Relaxed structures: CuAl7

Biaxial strain was applied to CuAl7 in the (001) plane. Positive strain is tensile. Indices refer to the conventional cell of the ordered crystal (C2/m). On the cubic axes of the simpler crystal in which Al and Cu aren't told apart, (001) is of the type {111}. The atoms and the rest of the lattice relaxed, so that the only stress is the imposed one.

CuAl7 (C2/m), -1.2% biaxial strain in the (001) plane, relaxed in r2SCAN (VASP):
{"group": "C2/m", "cell": {"a": 9.535, "b": 5.52, "c": 4.836, "beta": 109.19}, "sites": [["Al", "2c", 0, 0, 0.5], ["Al", "4f", 0.25, 0.25, 0.5], ["Al", "4g", 0, 0.2525, 0], ["Al", "4i", 0.2464, 0.5, 0.9884], ["Cu", "2d", 0, 0.5, 0.5]]}

CuAl7 (C2/m), -1.2% biaxial strain in the (001) plane, relaxed in PBEsol (VASP):
{"group": "C2/m", "cell": {"a": 9.581, "b": 5.555, "c": 4.849, "beta": 109.18}, "sites": [["Al", "2c", 0, 0, 0.5], ["Al", "4f", 0.25, 0.25, 0.5], ["Al", "4g", 0, 0.253, 0], ["Al", "4i", 0.2459, 0.5, 0.9873], ["Cu", "2d", 0, 0.5, 0.5]]}

CuAl7 (C2/m), -2.4% biaxial strain in the (001) plane, relaxed in r2SCAN (VASP):
{"group": "C2/m", "cell": {"a": 9.419, "b": 5.453, "c": 4.9, "beta": 109.13}, "sites": [["Al", "2c", 0, 0, 0.5], ["Al", "4f", 0.25, 0.25, 0.5], ["Al", "4g", 0, 0.2513, 0], ["Al", "4i", 0.2465, 0.5, 0.988], ["Cu", "2d", 0, 0.5, 0.5]]}

CuAl7 (C2/m), -2.4% biaxial strain in the (001) plane, relaxed in PBEsol (VASP):
{"group": "C2/m", "cell": {"a": 9.466, "b": 5.488, "c": 4.928, "beta": 109.44}, "sites": [["Al", "2c", 0, 0, 0.5], ["Al", "4f", 0.25, 0.25, 0.5], ["Al", "4g", 0, 0.2516, 0], ["Al", "4i", 0.2459, 0.5, 0.9863], ["Cu", "2d", 0, 0.5, 0.5]]}

CuAl7 (C2/m), -3.6% biaxial strain in the (001) plane, relaxed in r2SCAN (VASP):
{"group": "C2/m", "cell": {"a": 9.304, "b": 5.386, "c": 4.943, "beta": 108.74}, "sites": [["Al", "2c", 0, 0, 0.5], ["Al", "4f", 0.25, 0.25, 0.5], ["Al", "4g", 0, 0.251, 0], ["Al", "4i", 0.2468, 0.5, 0.9882], ["Cu", "2d", 0, 0.5, 0.5]]}

CuAl7 (C2/m), -3.6% biaxial strain in the (001) plane, relaxed in PBEsol (VASP):
{"group": "C2/m", "cell": {"a": 9.349, "b": 5.42, "c": 4.979, "beta": 108.97}, "sites": [["Al", "2c", 0, 0, 0.5], ["Al", "4f", 0.25, 0.25, 0.5], ["Al", "4g", 0, 0.2511, 0], ["Al", "4i", 0.2462, 0.5, 0.9864], ["Cu", "2d", 0, 0.5, 0.5]]}

CuAl7 (C2/m), -3.6% biaxial strain in the (001) plane, other dimensions held, relaxed in r2SCAN (VASP):
{"group": "C2/m", "cell": {"a": 9.304, "b": 5.386, "c": 4.779, "beta": 108.73}, "sites": [["Al", "2c", 0, 0, 0.5], ["Al", "4f", 0.25, 0.25, 0.5], ["Al", "4g", 0, 0.2519, 0], ["Al", "4i", 0.247, 0.5, 0.9893], ["Cu", "2d", 0, 0.5, 0.5]]}

CuAl7 (C2/m), -3.6% biaxial strain in the (001) plane, other dimensions held, relaxed in PBEsol (VASP):
{"group": "C2/m", "cell": {"a": 9.349, "b": 5.42, "c": 4.783, "beta": 108.6}, "sites": [["Al", "2c", 0, 0, 0.5], ["Al", "4f", 0.25, 0.25, 0.5], ["Al", "4g", 0, 0.2525, 0], ["Al", "4i", 0.2467, 0.5, 0.9885], ["Cu", "2d", 0, 0.5, 0.5]]}
